Computed properties of Zr4CoSi4 (C2/m)

This crystal was modelled from Zr4NiSi4 (C2/m) by replacing Ni by Co.

Method
Structure relaxed by r2SCAN in the program VASP. Also run on that structure: the hybrid HSE06 (VASP). Relaxed separately: the machine-learned potential PET-OMat-S.

Computing times, on virtual CPUs of a shared Intel Xeon server
Method | k-points | One run
r2SCAN (VASP) | 9×9×4 | not given
r2SCAN (GPAW) | 9×9×4 | 6.3 min on 8 CPUs
OFR2 (VASP) | 9×9×4 | not given
HSE06 (VASP) | 8×8×4 | not given
PET-OMat-S | n/a | under 1 s on 1 CPU
PBEsol+DMFT (w2dynamics) | 10×10×4 | not given
One run is the wall time to compute the 9-atom cell from scratch, at fixed geometry with those k-points, plus any analysis of its bands, orbitals and charges, which differs between methods. HSE06 (VASP) takes its exact exchange from every second k-point along each axis. DMFT's k-points and times are for primitive cells, which can have fewer atoms, and one run covers its bands and all the iterations of its loop.

The properties listed below are for a state with no moment on Co. HSE06 tends to make a metal's bands too wide and its moments too large, so a GGA is often nearer to measurement. The density of states is a broadened average over interpolated bands, and can be 20% or more from the value at the Fermi level itself.

Structure
The crystal is monoclinic (C2/m). Its primitive cell in POSCAR format:
Zr4CoSi4
1.0
4.9259 -1.8634 0.0196
4.9259 1.8634 0.0196
-2.7565 0 8.1313
Si Co Zr
4 1 4
Direct
0.3907 0.3907 0.3839
0.6093 0.6093 0.6161
0.4681 0.4681 0.1387
0.5319 0.5319 0.8613
0 0 0
0.1104 0.1104 0.3808
0.8896 0.8896 0.6192
0.2437 0.2437 0.846
0.7563 0.7563 0.154

Stability
At 0 K, PET-OMat-S finds no imaginary vibration in a supercell of 72 atoms.

Properties
Formation energy (eV/atom): r2SCAN gives −0.937, PET-OMat-S gives −0.911
Volume per atom (Å³): r2SCAN gives 16.61, PET-OMat-S gives 16.75
Bulk modulus (GPa): PET-OMat-S gives 144
Density of states at E_F (states/eV per atom): r2SCAN gives 0.37, HSE06 gives 0.24

It has no band gap in r2SCAN, and the states at the Fermi level are mainly Zr d and Co d. It has none in HSE06 either. Dynamical mean-field theory (PBEsol+DMFT in w2dynamics; U = 7.3 eV and J = 0.88 eV on Co d) describes the paramagnet at 600 K. Such results depend on U and J. The paramagnet is a Fermi liquid. It has a mass enhancement of 1.1 and no large unscreened d moment.